Crystal record: K2ZrF6 (P-62m)

K2ZrF6 was built from K2UF6 (P-62m) by replacing U by Zr.

Structure relaxed by PBEsol in our DFT code. Also run on that structure: the hybrid HSE06 (VASP) and PBEsol+SOC (VASP). Relaxed separately: the machine-learned potential PET-OMat-S.

Computing times, on virtual CPUs of a shared AMD EPYC server
Method | k-points | One run
PBEsol (our DFT code) | 6×6×9 | 36 s on 1 CPU
PBEsol+SOC (VASP) | 6×6×9 | not given
r2SCAN (our DFT code) | 6×6×9 | 31 s on 1 CPU
mBEEF (VASP) | 6×6×9 | not given
HSE06 (VASP) | 3×3×5 | not given
TPSSh (VASP) | 3×3×5 | not given
HSE06+BSE (VASP) | 3×3×5 | not given
PET-OMat-S | n/a | under 1 s on 1 CPU
One run is the wall time to compute the 9-atom cell from scratch, at fixed geometry with those k-points, plus any analysis of its bands, orbitals and charges, which differs between methods. Semilocal runs correct the energies, forces and stresses of TPSSh (VASP) for a coarse k-mesh, and a single run's time leaves them out. The time of a method with +BSE in its name includes its semilocal bands and screening, but not the run whose gap it borrows.

A machine-learned potential finds that this structure, once disturbed, distorts and gains at least 33 meV per atom.

The crystal is hexagonal (P-62m). Its primitive cell in extended XYZ format, in Å:
9
Lattice="6.4169 0 0 -3.2085 5.5572 0 0 0 3.4661" pbc="T T T"
F 5.012 0 1.733
F 0.703 1.217 1.733
F -2.506 4.34 1.733
F -1.036 1.794 0
F 2.173 3.763 0
F 2.072 0 0
K 3.208 1.852 1.733
K 0 3.705 1.733
Zr 0 0 0

Property | Method and value
Band gap (eV) | PBEsol gives 6.72, HSE06 gives 8.97, PBEsol+SOC gives 6.63
Formation energy (eV/atom) | PBEsol gives −3.386
Volume per atom (Å³) | PBEsol gives 13.73, PET-OMat-S gives 14.51
Bulk modulus (GPa) | PBEsol gives 55, PET-OMat-S gives 49
Harmonic-mean electron mass (m_e) | PBEsol+SOC gives 2.566
Shear modulus (GPa) | PBEsol gives 26, PET-OMat-S gives 24

In PBEsol the gap is indirect; the valence edge is mainly F p; the conduction edge is mainly Zr d. Excitons were added by the Bethe-Salpeter equation (HSE06+BSE, in VASP), on r2SCAN bands moved rigidly to the gap of HSE06. In tests, such excitons' binding energies lay 10 to 90% above those of published calculations. The ions are held still. In a polar crystal their screening weakens the real binding, at times severalfold if it is well under 1 eV. The equation's k-mesh and limited bands can put its refractive index 5% off, or 10% near the absorption edge. HSE06's gap is often 1 to 3 eV too narrow in a wide-gap crystal, and about 1 eV in a thin film, which puts the excitons too low by as much, and an index up to 15% too high. In HSE06+BSE, the lowest direct exciton's binding energy is 2.81 eV, the lowest bright exciton's energy is 7.12 eV and the mean refractive index at 589 nm is 1.60. The binding energy counts from the smallest direct gap, and that exciton is dark or weak.

A sample of this composition has been made, with a cell that fits C2/c (Smrcok et al., 2016).

At 0 K, PBEsol finds no imaginary vibration at the zone centre, though PET-OMat-S finds it unstable, with imaginary vibration in a supercell of 72 atoms (down to 65i cm⁻¹).